Relaxed structures: Ti5WZn2

In Ti5WZn2, one Ti atom in 20 (next to 8 Ti, 2 W and 4 Zn) was replaced by Zr, Nb or Hf. All runs used one cell of 32 atoms, in which the atoms and the lattice relaxed.

Zr substituting for Ti (next to 8 Ti, 2 W and 4 Zn) in Ti5WZn2 (I4/mmm), 1 in 20, relaxed in r2SCAN:
32
Lattice="-4.5222 4.5134 0 -4.5222 -4.5134 0 0 4.5134 12.6625" pbc="T T T"
W -6.783 -2.251 0.009
Ti -9.02 0 0.033
Ti -4.546 0 0.033
W -6.783 2.251 0.009
Ti -4.522 -2.257 1.572
Ti -6.783 0 1.574
Ti -2.261 0 1.574
Ti -4.522 2.257 1.572
Zn -4.515 0 3.141
Zn -4.529 4.513 3.141
Zn -2.261 2.249 3.163
Zn -6.783 2.264 3.163
Ti -4.522 -2.257 4.734
Ti -6.783 0 4.709
Ti -2.261 0 4.738
Ti -4.522 2.257 4.734
W -4.556 0 6.288
Ti -6.783 2.219 6.261
Ti -2.261 2.294 6.261
W -4.488 4.513 6.288
Ti -4.522 2.257 7.874
Ti -2.261 4.513 7.861
Ti -4.522 6.77 7.874
Zr -6.783 4.513 7.975
Zn -6.783 2.137 9.544
Zn -2.261 2.377 9.544
Zn -4.641 0 9.552
Zn -4.403 4.513 9.552
Ti -4.522 2.257 11.104
Ti -6.783 4.513 11.097
Ti -4.522 6.77 11.104
Ti -2.261 4.513 11.196

Zr substituting for Ti (next to 8 Ti, 2 W and 4 Zn) in Ti5WZn2 (I4/mmm), 1 in 20, relaxed in PBEsol:
32
Lattice="-4.5277 4.5216 0 -4.5277 -4.5216 0 0 4.5216 12.2602" pbc="T T T"
Ti -9.04 0 0.025
Ti -4.543 0 0.025
W -6.792 2.256 0.012
W -2.264 2.265 0.012
Ti -4.528 -2.261 1.511
Ti -6.792 0 1.509
Ti -2.264 0 1.525
Ti -4.528 2.261 1.511
Zn -4.524 0 3.04
Zn -4.531 4.522 3.04
Zn -6.792 2.265 3.066
Zn -2.264 2.256 3.066
Ti -4.528 -2.261 4.595
Ti -6.792 0 4.574
Ti -2.264 0 4.598
Ti -4.528 2.261 4.595
W -4.565 0 6.088
Ti -6.792 2.232 6.072
Ti -2.264 2.29 6.072
W -4.49 4.522 6.088
Ti -4.528 2.261 7.617
Ti -2.264 4.522 7.594
Ti -4.528 6.782 7.617
Zr -6.792 4.522 7.717
Zn -4.64 0 9.25
Zn -6.792 2.148 9.228
Zn -2.264 2.374 9.228
Zn -4.415 4.522 9.25
Ti -4.528 2.261 10.76
Ti -6.792 4.522 10.755
Ti -2.264 4.522 10.843
Ti -4.528 6.782 10.76

Nb substituting for Ti (next to 8 Ti, 2 W and 4 Zn) in Ti5WZn2 (I4/mmm), 1 in 20, relaxed in r2SCAN:
32
Lattice="-4.5268 4.5267 0 -4.5268 -4.5267 0 0 4.5267 12.4837" pbc="T T T"
W -6.79 -2.259 0.002
W -6.79 2.259 0.002
Ti -4.527 -2.263 1.543
Ti -6.79 0 1.549
Ti -2.263 0 1.544
Ti -4.527 2.263 1.543
Zn -4.525 0 3.117
Zn -6.79 2.267 3.13
Zn -2.263 2.26 3.13
Zn -4.529 4.527 3.117
Ti -4.527 -2.263 4.698
Ti -6.79 0 4.703
Ti -2.263 0 4.702
Ti -4.527 2.263 4.698
W -4.526 0 6.238
W -4.527 4.527 6.238
Ti -6.79 2.257 6.255
Ti -2.263 2.269 6.255
Ti -4.527 2.263 7.779
Nb -6.79 4.527 7.778
Ti -2.263 4.527 7.794
Ti -4.527 6.79 7.779
Zn -4.562 0 9.383
Zn -6.79 2.23 9.361
Zn -2.263 2.296 9.361
Zn -4.492 4.527 9.383
Ti -4.527 2.263 10.931
Ti -6.79 4.527 10.904
Ti -4.527 6.79 10.931
Ti -2.263 4.527 10.953
Ti -9.039 4.527 12.47
Ti -4.541 4.527 12.47

Nb substituting for Ti (next to 8 Ti, 2 W and 4 Zn) in Ti5WZn2 (I4/mmm), 1 in 20, relaxed in PBEsol:
32
Lattice="-4.5283 4.5252 0 -4.5283 -4.5252 0 0 4.5252 12.1377" pbc="T T T"
W -6.792 -2.257 0.001
W -6.792 2.257 0.001
Ti -4.528 -2.263 1.492
Ti -6.792 0 1.496
Ti -2.264 0 1.493
Ti -4.528 2.263 1.492
Zn -4.528 0 3.023
Zn -6.792 2.264 3.046
Zn -2.264 2.261 3.046
Zn -4.529 4.525 3.023
Ti -4.528 -2.263 4.572
Ti -6.792 0 4.58
Ti -2.264 0 4.57
Ti -4.528 2.263 4.572
W -4.531 0 6.066
Ti -6.792 2.268 6.077
Ti -2.264 2.257 6.077
W -4.526 4.525 6.066
Ti -4.528 2.263 7.557
Nb -6.792 4.525 7.562
Ti -2.264 4.525 7.568
Ti -4.528 6.788 7.557
Zn -4.562 0 9.126
Zn -6.792 2.231 9.1
Zn -2.264 2.294 9.1
Zn -4.494 4.525 9.126
Ti -4.528 2.263 10.641
Ti -6.792 4.525 10.612
Ti -4.528 6.788 10.641
Ti -2.264 4.525 10.658
Ti -9.048 4.525 12.132
Ti -4.537 4.525 12.132

Hf substituting for Ti (next to 8 Ti, 2 W and 4 Zn) in Ti5WZn2 (I4/mmm), 1 in 20, relaxed in r2SCAN:
32
Lattice="-4.5132 4.5068 0 -4.5132 -4.5068 0 0 4.5068 12.6874" pbc="T T T"
W -6.77 -2.25 0.003
Ti -9.007 0 0.04
Ti -4.533 0 0.04
W -6.77 2.25 0.003
Ti -4.513 -2.253 1.577
Ti -6.77 0 1.58
Ti -2.257 0 1.574
Ti -4.513 2.253 1.577
Zn -4.5 0 3.146
Zn -4.526 4.507 3.146
Zn -2.257 2.241 3.172
Zn -6.77 2.266 3.172
Ti -4.513 -2.253 4.742
Ti -6.77 0 4.712
Ti -4.513 2.253 4.742
Ti -2.257 0 4.761
W -4.542 0 6.315
Ti -6.77 2.206 6.268
Ti -2.257 2.301 6.268
W -4.484 4.507 6.315
Ti -4.513 2.253 7.894
Ti -2.257 4.507 7.888
Ti -4.513 6.76 7.894
Hf -6.77 4.507 7.976
Zn -4.606 0 9.562
Zn -6.77 2.16 9.558
Zn -2.257 2.347 9.558
Zn -4.42 4.507 9.562
Ti -4.513 2.253 11.129
Ti -6.77 4.507 11.121
Ti -4.513 6.76 11.129
Ti -2.257 4.507 11.196

Hf substituting for Ti (next to 8 Ti, 2 W and 4 Zn) in Ti5WZn2 (I4/mmm), 1 in 20, relaxed in PBEsol:
32
Lattice="-4.5202 4.5166 0 -4.5202 -4.5166 0 0 4.5166 12.2783" pbc="T T T"
Ti -9.028 0 0.026
Ti -4.532 0 0.026
W -6.78 2.256 0.01
W -2.26 2.261 0.01
Ti -4.52 -2.258 1.514
Ti -6.78 0 1.514
Ti -2.26 0 1.524
Ti -4.52 2.258 1.514
Zn -4.513 0 3.045
Zn -4.528 4.517 3.045
Zn -6.78 2.266 3.071
Zn -2.26 2.25 3.071
Ti -4.52 -2.258 4.602
Ti -6.78 0 4.577
Ti -2.26 0 4.617
Ti -4.52 2.258 4.602
W -4.553 0 6.105
Ti -6.78 2.222 6.078
Ti -2.26 2.295 6.078
W -4.487 4.517 6.105
Ti -4.52 2.258 7.632
Ti -2.26 4.517 7.613
Ti -4.52 6.775 7.632
Hf -6.78 4.517 7.719
Zn -6.78 2.165 9.238
Zn -2.26 2.352 9.238
Zn -4.612 0 9.259
Zn -4.428 4.517 9.259
Ti -4.52 2.258 10.778
Ti -6.78 4.517 10.773
Ti -2.26 4.517 10.842
Ti -4.52 6.775 10.778
